Relaxed structures: SnSi11

One point defect at a time was put into SnSi11: Sn-on-Si antisite (site 1 of 6); Si vacancy (site 5 of 6); Si vacancy (site 6 of 6). The perfect cell has 24 atoms. Its lattice was held, and the atoms relaxed.

A neutral Sn-on-Si antisite (site 1 of 6) in SnSi11 (P-4m2), 24-atom cell, relaxed in PBEsol (VASP):
24
Lattice="-3.9058 -3.9058 0 -3.9058 3.9058 0 0 -3.9058 -16.5896" pbc="T T T"
Sn -5.737 -1.953 -16.469
Sn -2.075 -1.953 -16.469
Si -5.859 -3.906 -14.884
Si -1.953 -3.906 -14.884
Si -3.906 -3.941 -13.58
Si -3.906 0.035 -13.58
Si -3.906 -1.953 -12.297
Si -3.906 -5.859 -12.224
Si -5.838 -1.953 -10.945
Si -1.973 -1.953 -10.945
Si -5.859 -3.906 -9.631
Si -1.953 -3.906 -9.631
Si -3.906 -3.926 -8.316
Si -3.906 0.021 -8.316
Si -3.906 -1.953 -7.04
Si -3.906 1.953 -6.967
Si -5.825 -1.953 -5.688
Si -1.987 -1.953 -5.688
Si -5.859 0 -4.371
Si -1.953 0 -4.371
Si -3.906 -4.017 -3.057
Si -3.906 0.111 -3.057
Sn -3.906 -1.953 -1.614
Si -3.906 1.953 -1.64

A neutral Si vacancy (site 5 of 6) in SnSi11 (P-4m2), 24-atom cell, relaxed in PBEsol (VASP):
23
Lattice="-3.9058 -3.9058 0 -3.9058 3.9058 0 0 -3.9058 -16.5896" pbc="T T T"
Sn -1.959 -1.95 -16.521
Sn -2.034 -5.856 -16.439
Si -6.022 -3.969 -14.73
Si -2.116 -3.837 -14.73
Si -4.099 -3.671 -13.35
Si -4.099 -0.229 -13.35
Si -4.72 -5.856 -12.816
Si -4.594 -1.95 -11.409
Si -2.219 -1.95 -10.944
Si -5.54 -3.797 -9.884
Si -5.54 -0.104 -9.884
Si -3.618 -3.987 -8.488
Si -3.618 0.086 -8.488
Si -3.683 -1.95 -7.17
Si -3.746 1.955 -7.029
Si -5.663 -1.95 -5.738
Si -1.822 -1.95 -5.69
Si -5.763 -0.011 -4.327
Si -1.857 0.016 -4.327
Si -3.837 -3.928 -2.938
Si -3.838 0.027 -2.938
Si -3.893 -1.95 -1.606
Si -3.944 1.955 -1.537

A neutral Si vacancy (site 6 of 6) in SnSi11 (P-4m2), 24-atom cell, relaxed in PBEsol (VASP):
23
Lattice="-3.9058 -3.9058 0 -3.9058 3.9058 0 0 -3.9058 -16.5896" pbc="T T T"
Si -5.936 -3.906 -14.865
Si -2.006 -3.906 -14.944
Si -3.959 -3.906 -13.557
Si -4.036 -0.001 -13.522
Si -4.044 -5.825 -12.125
Si -4.044 -1.988 -12.125
Si -6.017 -2.161 -10.718
Si -2.111 -1.746 -10.718
Si -2.673 -3.906 -10.09
Si -2.594 -0.001 -8.83
Si -4.143 -3.906 -8.284
Si -3.577 -1.84 -7.231
Si -3.577 1.839 -7.231
Si -1.656 -2.033 -5.831
Si -5.562 -1.874 -5.831
Si -1.719 -0.001 -4.506
Si -5.691 -0.001 -4.368
Si -3.702 -0.001 -3.069
Si -3.767 -3.906 -3.02
Si -3.811 -1.939 -1.674
Si -3.811 1.938 -1.674
Sn -5.792 -1.921 -0.002
Sn -5.792 1.92 -0.002
